Monoclinic Cu4Al4S4TeSe3 from first principles

This crystal was derived from CuAlSTe (I212121) by rearranging the Al and Cu atoms into a pattern of space group Ama2, then replacing 75% of the Te by Se in an ordered pattern.

Structure relaxed by HSE06 in the program VASP. Relaxed separately: r2SCAN (VASP).

Computing times, on virtual CPUs of a shared Intel Xeon server
Method | k-points | One run
HSE06 (VASP) | 2×2×2 | 6.6 min on 8 CPUs
r2SCAN (VASP) | 4×4×4 | 3.3 min on 12 CPUs
One run is the wall time to compute the 16-atom cell from scratch, at fixed geometry with those k-points, plus any analysis of its bands, orbitals and charges, which differs between methods. Semilocal runs correct the energies, forces and stresses of HSE06 (VASP) for a coarse k-mesh, and a single run's time leaves them out.

Spin-orbit coupling is left out of the properties listed below, though the crystal holds Te. The formation energy's elemental references include the S8 molecule. The HSE06 k-mesh is coarse, which can put its gap about 0.1 eV off.

Property | Method and value
Band gap (eV) | HSE06 gives 0.81, r2SCAN gives 0.31
Formation energy (eV/atom) | HSE06 gives −0.767, r2SCAN gives −0.744
Volume per atom (Å³) | HSE06 gives 20.91, r2SCAN gives 20.60

In HSE06 the valence edge is mainly Cu d, Te p and Se p; the conduction edge is mainly Al s and Se s. Local-orbital LDA in the program SIESTA disagrees on the band gap, giving 0.00 eV. PBEsol in the program VASP disagrees on the band gap, giving 0.00 eV.

At 0 K, the machine-learned potential PET-MAD-S 1.6 finds no imaginary vibration in a supercell of 64 atoms. Its HSE06 energy of mixing from CuAlSTe and CuAlSSe in the Ama2 structure is +14 meV/atom.

The crystal is monoclinic (Pm). Its primitive cell in extended XYZ format, in Å:
16
Lattice="-2.7612 2.749 5.4552 2.7847 -2.7724 5.4785 5.5177 5.5421 0" pbc="T T T"
Al 2.605 1.545 1.39
Al 5.635 4.046 6.795
Al 2.784 -1.38 4.292
Al 5.531 1.379 4.292
Cu 2.696 4.061 4.317
Cu 2.875 1.276 6.741
Cu 2.713 6.955 6.601
Cu 0.089 1.443 4.317
S -1.338 2.869 5.489
S 4.22 2.76 5.518
S 1.397 -0.076 5.518
S 1.264 5.482 5.489
Se 1.354 2.791 2.838
Se 4.169 5.506 8.219
Se 1.356 2.789 8.211
Te 4.198 5.477 2.901